Relaxed structures: Hf3Zr3FeSe2

In Hf3Zr3FeSe2, a fraction x of the Hf atoms was replaced by Ti. Every composition used one cell of 18 atoms with 6 of these sites, and the atoms and the lattice relaxed.

Hf3Zr3FeSe2 (P31m), relaxed in r2SCAN:
{"group": "P31m", "cell": {"a": 7.518, "c": 6.981}, "sites": [["Fe", "1a", 0, 0, 0.514], ["Fe", "1a", 0, 0, 0.9871], ["Hf", "3c", 0, 0.2392, 0.2511], ["Hf", "3c", 0, 0.5901, 0.498], ["Se", "2b", "1/3", "2/3", 0.2516], ["Se", "2b", "1/3", "2/3", 0.7481], ["Zr", "3c", 0, 0.2511, 0.7488], ["Zr", "3c", 0, 0.5871, 0.0018]]}

Hf3Zr3FeSe2 (P31m), relaxed in PBEsol:
{"group": "P31m", "cell": {"a": 7.452, "c": 6.906}, "sites": [["Fe", "1a", 0, 0, 0.0091], ["Fe", "1a", 0, 0, 0.4901], ["Hf", "3c", 0, 0.4097, 0.5011], ["Hf", "3c", 0, 0.7581, 0.7491], ["Se", "2b", "1/3", "2/3", 0.2514], ["Se", "2b", "1/3", "2/3", 0.7488], ["Zr", "3c", 0, 0.4129, 0.999], ["Zr", "3c", 0, 0.7491, 0.2509]]}

Hf3Zr3FeSe2 (P31m), relaxed in r2SCAN+rVV10:
{"group": "P31m", "cell": {"a": 7.491, "c": 6.961}, "sites": [["Fe", "1a", 0, 0, 0.0124], ["Fe", "1a", 0, 0, 0.4866], ["Hf", "3c", 0, 0.41, 0.5018], ["Hf", "3c", 0, 0.7602, 0.7489], ["Se", "2b", "1/3", "2/3", 0.2519], ["Se", "2b", "1/3", "2/3", 0.7483], ["Zr", "3c", 0, 0.413, 0.9983], ["Zr", "3c", 0, 0.7487, 0.2512]]}

Hf2Zr3TiFeSe2 (Cm), relaxed in PBEsol:
{"group": "Cm", "cell": {"a": 7.396, "b": 12.798, "c": 6.858, "beta": 90.03}, "sites": [["Fe", "2a", 0.0001, 0, 0.0086], ["Fe", "2a", 0.0018, 0, 0.4904], ["Hf", "2a", 0.2583, 0.5, 0.7451], ["Hf", "2a", 0.409, 0, 0.5011], ["Hf", "4b", 0.1207, 0.1229, 0.7447], ["Se", "4b", 0.0004, 0.3324, 0.2549], ["Se", "4b", 0.0004, 0.3319, 0.745], ["Ti", "4b", 0.294, 0.2945, 0.5013], ["Zr", "2a", 0.2498, 0.5, 0.2546], ["Zr", "2a", 0.4132, 0, 0.9988], ["Zr", "4b", 0.1254, 0.1273, 0.2556], ["Zr", "4b", 0.2929, 0.2933, 0.9992]]}

Hf2Zr3TiFeSe2 (Cm), relaxed in r2SCAN+rVV10:
{"group": "Cm", "cell": {"a": 7.438, "b": 12.86, "c": 6.92, "beta": 90.04}, "sites": [["Fe", "2a", 0.0026, 0, 0.4877], ["Fe", "2a", 0.4998, 0.5, 0.0114], ["Hf", "2a", 0.2604, 0.5, 0.7448], ["Hf", "2a", 0.4092, 0, 0.502], ["Hf", "4b", 0.1197, 0.122, 0.7444], ["Se", "4b", 0.0002, 0.3326, 0.2549], ["Se", "4b", 0.0003, 0.332, 0.7449], ["Ti", "4b", 0.294, 0.2945, 0.5023], ["Zr", "2a", 0.2498, 0.5, 0.2549], ["Zr", "2a", 0.413, 0, 0.998], ["Zr", "4b", 0.1256, 0.1274, 0.2558], ["Zr", "4b", 0.2928, 0.2933, 0.9984]]}

Hf3Zr6Ti3Fe2Se4 (P31m), relaxed in PBEsol:
{"group": "P31m", "cell": {"a": 7.359, "c": 6.834}, "sites": [["Fe", "1a", 0, 0, 0.5093], ["Fe", "1a", 0, 0, 0.9919], ["Hf", "3c", 0, 0.2449, 0.2574], ["Se", "2b", "1/3", "2/3", 0.257], ["Se", "2b", "1/3", "2/3", 0.7431], ["Ti", "3c", 0, 0.5892, 0.4988], ["Zr", "3c", 0, 0.2533, 0.7424], ["Zr", "3c", 0, 0.5863, 0.0009]]}

Hf3Zr6Ti3Fe2Se4 (P31m), relaxed in r2SCAN+rVV10:
{"group": "P31m", "cell": {"a": 7.397, "c": 6.9}, "sites": [["Fe", "1a", 0, 0, 0.5119], ["Fe", "1a", 0, 0, 0.9892], ["Hf", "3c", 0, 0.757, 0.2577], ["Se", "2b", "1/3", "2/3", 0.257], ["Se", "2b", "1/3", "2/3", 0.7434], ["Ti", "3c", 0, 0.4108, 0.4977], ["Zr", "3c", 0, 0.4136, 0.0017], ["Zr", "3c", 0, 0.7465, 0.7422]]}

HfZr6Ti5Fe2Se4 (Cm), relaxed in PBEsol:
{"group": "Cm", "cell": {"a": 7.266, "b": 12.56, "c": 6.796, "beta": 90.12}, "sites": [["Fe", "2a", 0.4881, 0.5, 0.0275], ["Fe", "2a", 0.4881, 0.5, 0.4735], ["Hf", "2a", 0.252, 0, 0.2566], ["Se", "4b", 0.0006, 0.3341, 0.7433], ["Se", "4b", 0.0051, 0.3309, 0.2589], ["Ti", "2a", 0.0916, 0.5, 0.4967], ["Ti", "4b", 0.2067, 0.2054, 0.4955], ["Ti", "4b", 0.3752, 0.375, 0.2575], ["Zr", "2a", 0.0902, 0.5, 0.0039], ["Zr", "2a", 0.2431, 0, 0.7424], ["Zr", "4b", 0.2087, 0.2072, 0.0043], ["Zr", "4b", 0.377, 0.3765, 0.7401]]}

HfZr6Ti5Fe2Se4 (Cm), relaxed in r2SCAN+rVV10:
{"group": "Cm", "cell": {"a": 7.305, "b": 12.626, "c": 6.867, "beta": 90.12}, "sites": [["Fe", "2a", 0.4872, 0.5, 0.0305], ["Fe", "2a", 0.4888, 0.5, 0.4713], ["Hf", "2a", 0.2512, 0, 0.2563], ["Se", "4b", 0.0008, 0.3341, 0.7435], ["Se", "4b", 0.0048, 0.331, 0.2586], ["Ti", "2a", 0.0913, 0.5, 0.4969], ["Ti", "4b", 0.2071, 0.2054, 0.4956], ["Ti", "4b", 0.3753, 0.3752, 0.2581], ["Zr", "2a", 0.0905, 0.5, 0.004], ["Zr", "2a", 0.242, 0, 0.742], ["Zr", "4b", 0.2087, 0.2072, 0.0043], ["Zr", "4b", 0.3778, 0.3772, 0.7394]]}

Zr3Ti3FeSe2 (P31m), relaxed in PBEsol:
{"group": "P31m", "cell": {"a": 7.209, "c": 6.777}, "sites": [["Fe", "1a", 0, 0, 0.5338], ["Fe", "1a", 0, 0, 0.9655], ["Se", "2b", "1/3", "2/3", 0.2564], ["Se", "2b", "1/3", "2/3", 0.7402], ["Ti", "3c", 0, 0.4101, 0.5062], ["Ti", "3c", 0, 0.7502, 0.743], ["Zr", "3c", 0, 0.4128, 0.9934], ["Zr", "3c", 0, 0.7552, 0.2598]]}

Zr3Ti3FeSe2 (P31m), relaxed in r2SCAN+rVV10:
{"group": "P31m", "cell": {"a": 7.249, "c": 6.846}, "sites": [["Fe", "1a", 0, 0, 0.5355], ["Fe", "1a", 0, 0, 0.963], ["Se", "2b", "1/3", "2/3", 0.2562], ["Se", "2b", "1/3", "2/3", 0.7405], ["Ti", "3c", 0, 0.4103, 0.5062], ["Ti", "3c", 0, 0.751, 0.7427], ["Zr", "3c", 0, 0.4126, 0.9934], ["Zr", "3c", 0, 0.7564, 0.2604]]}
